Computed properties of Fe2Pd3Sn (P-3m1)

This crystal was built from Fe2Co3Ge (P-3m1) by replacing Ge by Sn, then replacing Co by Pd.

Structure relaxed by r2SCAN in our DFT code. Also run on that structure: PBEsol+SOC (VASP). Relaxed separately: the hybrid HSE06 (our DFT code) and PBEsol (our DFT code).

Computing times, on virtual CPUs of a shared AMD EPYC server
Method | k-points | One run
r2SCAN (our DFT code) | 10×10×7 | 1.7 min on 1 CPU
PBEsol (our DFT code) | 10×10×7 | 49 s on 1 CPU
PBEsol+SOC (VASP) | 10×10×7 | not given
r2SCAN+rVV10 (our DFT code) | 10×10×7 | 1.8 min on 2 CPUs
HSEsol (our DFT code) | 8×8×6 | 52 s on 8 CPUs
HSE06 (our DFT code) | 8×8×6 | 53 s on 8 CPUs
PBEsol+DMFT (w2dynamics) | 12×12×8 | not given
One run is the wall time to compute the 6-atom cell from scratch, at fixed geometry with those k-points, plus any analysis of its bands, orbitals and charges, which differs between methods. DMFT's k-points and times are for primitive cells, which can have fewer atoms, and one run covers its bands and all the iterations of its loop.

A machine-learned potential finds that this structure, once disturbed, distorts and gains at least 70 meV per atom. HSE06 tends to make a metal's bands too wide and its moments too large, so a GGA is often nearer to measurement. The density of states is a broadened average over interpolated bands, and can be 20% or more from the value at the Fermi level itself. Bulk Fe2Pd3Sn was computed with parallel spins. At its relaxed geometry under PBEsol, the lower of two antiparallel starts ends within 15 meV per magnetic atom, so the true order is left open.

Trigonal, P-3m1 (No. 164), with a = 4.424 Å, c = 5.414 Å
Fe 2d (1/3, 2/3, 0.180)
Pd 1a (0, 0, 0), 2d (2/3, 1/3, 0.295)
Sn 1b (0, 0, 1/2)

At 0 K, r2SCAN finds no imaginary vibration at the zone centre, though PBEsol finds it unstable against strain.

Property | r2SCAN | HSE06 | PBEsol | PBEsol+SOC
Formation energy (eV/atom) | −0.183 | −0.493 | −0.100 | n/a
Spin moment per atom (μB) | 1.18 | 1.22 | 1.08 | 1.11
Volume per atom (Å³) | 15.29 | 15.65 | 14.79 | n/a
Density of states at E_F (states/eV per atom) | 0.57 | 0.32 | 1.22 | 1.05
Highest phonon at Γ (cm⁻¹) | 205 | 199 | 188 | n/a

It has no band gap in r2SCAN, and the states at the Fermi level are mainly Fe d and Pd d. It has none in HSEsol or HSE06 either. Dynamical mean-field theory (PBEsol+DMFT in w2dynamics; U = 6.6 eV and J = 0.82 eV on Fe d; U = 5.1 eV and J = 0.7 eV on Pd d) describes the paramagnet at 600 K. Such results depend on U and J. The paramagnet is a metal whose carriers scatter strongly off the large moments of Fe, so no mass enhancement is given. It has unscreened d moments of up to 2.9 μB.